Relaxed structures: CdZnAsI

Films of CdZnAsI with (11-20) faces were cut to different thicknesses. Each has the bulk's composition, and bare surfaces. Indices refer to the conventional cell of the ordered crystal (R3m). The in-plane lattice was held at the bulk's, and all atoms relaxed.

CdZnAsI (R3m), relaxed in PBEsol (VASP):
{"group": "R3m", "cell": {"a": 4.43, "c": 21.385}, "sites": [["As", "3a", 0, 0, 0.3697], ["Cd", "3a", 0, 0, 0.0285], ["I", "3a", 0, 0, 0.8727], ["Zn", "3a", 0, 0, 0.479]]}

The (11-20) surface of CdZnAsI (R3m), 4.4 Å film, relaxed in PBEsol (VASP):
8
Lattice="7.5731 -0.002 0 -2.589 7.2223 0 0 0 15.2144" pbc="T T F"
As -1.271 6.178 5.977
I 3.924 2.436 6.802
Zn 0.666 7.037 6.95
Cd -0.973 4.208 7.558
Cd 0.322 0.596 7.657
Zn 1.961 3.426 8.265
I 2.63 6.047 8.413
As 0.023 2.566 9.238

The (11-20) surface of CdZnAsI (R3m), 6.6 Å film, relaxed in PBEsol (VASP):
12
Lattice="7.5731 -0.002 0 -2.589 7.2223 0 0 0 17.4288" pbc="T T F"
As -1.522 6.359 6.174
I 3.917 2.583 6.642
Zn 3.057 0.101 6.895
Cd -0.741 4.132 7.077
As 0.13 2.389 8.714
Zn 2.301 3.304 8.714
I 2.393 6.192 8.714
Cd -2.027 6.899 8.714
Cd -0.741 4.132 10.352
Zn 3.057 0.101 10.534
I 3.917 2.583 10.787
As -1.522 6.359 11.255

The (11-20) surface of CdZnAsI (R3m), 8.9 Å film, relaxed in PBEsol (VASP):
16
Lattice="7.5731 -0.002 0 -2.589 7.2223 0 0 0 19.6432" pbc="T T F"
As -1.348 6.359 5.975
I 3.849 2.584 6.867
Zn 0.598 7.207 6.925
Cd -0.86 4.269 7.306
Cd 0.522 0.061 8.329
I 2.484 6.172 8.641
Zn 2.124 3.299 8.76
As -0.087 2.544 8.99
As -1.381 6.155 10.653
Zn 0.83 6.91 10.883
I 3.779 2.561 11.002
Cd -0.772 3.672 11.314
Cd 0.434 0.657 12.337
Zn 1.892 3.596 12.718
I 2.555 6.195 12.777
As -0.054 2.748 13.668
